Si4Ge5C (R3m)

Si4Ge5C was derived from Sn4Ge5C (R3m; itself made from Ge by substitution) by replacing Sn by Si.

How was it computed?
PBEsol: plane-wave DFT (VASP), gave the structure
PET-MAD-S 1.6: machine-learned potential, relaxed for itself

Computing times, on virtual CPUs of a shared server
Method | k-points | One run
PBEsol (VASP) | 10×10×10 | 3.8 min on 4 CPUs
r2SCAN (VASP) | 10×10×10 | 6.3 min on 4 CPUs
PET-MAD-S 1.6 | n/a | under 1 s on 1 CPU
One run is the wall time to compute the 10-atom cell from scratch, at fixed geometry with those k-points, plus any analysis of its bands, orbitals and charges, which differs between methods.

The density of states is a broadened average over interpolated bands, and can be 20% or more from the value at the Fermi level itself. The formation energy's elemental references include diamond-cubic C.

Where are the atoms?
The crystal is trigonal (R3m). Its primitive cell in fractional coordinates:
a, b, c = 3.799, 3.799, 15.722 Å; α, β, γ = 96.94°, 90°, 120°
C 0.8015 0.6031 0.4046
Ge 0.0007 0.0014 0.0021
Ge 0.5981 0.1962 0.7943
Ge 0.8442 0.6885 0.5327
Ge 0.456 0.9119 0.3679
Ge 0.0531 0.1063 0.1594
Si 0.6492 0.2985 0.9477
Si 0.2463 0.4927 0.739
Si 0.1963 0.3927 0.589
Si 0.4044 0.8089 0.2134

What does the calculation predict?
Property | PBEsol | PET-MAD-S 1.6
Formation energy (eV/atom) | 0.262 | 0.252
Volume per atom (Å³) | 19.46 | 19.54
Bulk modulus (GPa) | n/a | 87
Density of states at E_F (states/eV per atom) | 0.06 | n/a

It has no band gap in PBEsol, and the states at the Fermi level are mainly Ge p and Si p. The tight-binding model GFN1-xTB disagrees on the volume per atom, giving 21.26 Å³.

What is known of its stability?
At 0 K, PET-MAD-S 1.6 finds no imaginary vibration in a supercell of 40 atoms. In PBEsol it is unstable against its elements.